Relaxed structures: Au2Ag3In2

Films of Au2Ag3In2 were cut with (001) or (100) faces. Each has the bulk's composition, and bare surfaces. Indices refer to the conventional cell of the ordered crystal (C2/m). The in-plane lattice was held at the bulk's, and all atoms relaxed.

The (001) surface of Au2Ag3In2 (C2/m), 13.1 Å film, relaxed in r2SCAN:
14
Lattice="5.259 0.0107 0 -1.5714 3.7388 0 0 0 24.8989" pbc="T T F"
In 2.052 3.062 6.291
Au -0.711 1.901 7.221
Ag 1.839 0.773 8.101
Ag 2.887 3.413 9.136
Ag 0.246 2.303 9.939
Au 2.752 1.157 10.961
In 0.174 0.073 11.833
In 1.358 2.77 13.066
Au 4.039 1.697 13.938
Ag 1.286 0.54 14.96
Ag 2.332 3.18 15.763
Ag -0.308 2.07 16.798
Au 2.243 0.943 17.678
In 3.168 3.531 18.608

The (001) surface of Au2Ag3In2 (C2/m), 13.1 Å film, relaxed in PBEsol:
14
Lattice="5.2171 0.0119 0 -1.558 3.7069 0 0 0 24.8989" pbc="T T F"
In 2.025 3.032 6.435
Au -0.679 1.896 7.326
Ag 1.852 0.778 8.198
Ag 2.913 3.405 9.199
Ag 0.287 2.302 10.02
Au 2.776 1.167 10.987
In 0.192 0.081 11.863
In 1.328 2.739 13.036
Au 3.961 1.665 13.912
Ag 1.233 0.518 14.879
Ag 2.267 3.134 15.7
Ag -0.331 2.042 16.701
Au 2.199 0.924 17.573
In 3.154 3.506 18.464

The (100) surface of Au2Ag3In2 (C2/m), 9.6 Å film, relaxed in r2SCAN:
14
Lattice="4.0556 0 0 0 6.7117 0 0 0 21.8273" pbc="T T F"
In 2.028 2.874 6.579
Ag 0 4.946 6.857
Au 0 1.129 7.672
Ag 2.028 5.926 8.499
Au 0 4.02 9.548
In 2.028 2.054 9.605
Ag 0 0.037 10.445
Ag 2.028 4.946 11.382
In 0 2.929 12.222
Au 2.028 0.963 12.279
Ag 0 5.769 13.328
Au 2.028 3.854 14.156
Ag 2.028 0.037 14.97
In 0 2.109 15.249

The (100) surface of Au2Ag3In2 (C2/m), 9.6 Å film, relaxed in PBEsol:
14
Lattice="4.021 0 0 0 6.615 0 0 0 21.8273" pbc="T T F"
In 2.011 3.053 6.741
Ag 0 5.105 6.857
Au 0 1.255 7.761
Ag 2.011 5.936 8.548
Au 0 4.003 9.464
In 2.011 2.04 9.685
Ag 0 0.064 10.503
Ag 2.011 4.847 11.324
In 0 2.871 12.142
Au 2.011 0.908 12.364
Ag 0 5.59 13.279
Au 2.011 3.656 14.067
Ag 2.011 6.421 14.971
In 0 1.858 15.087
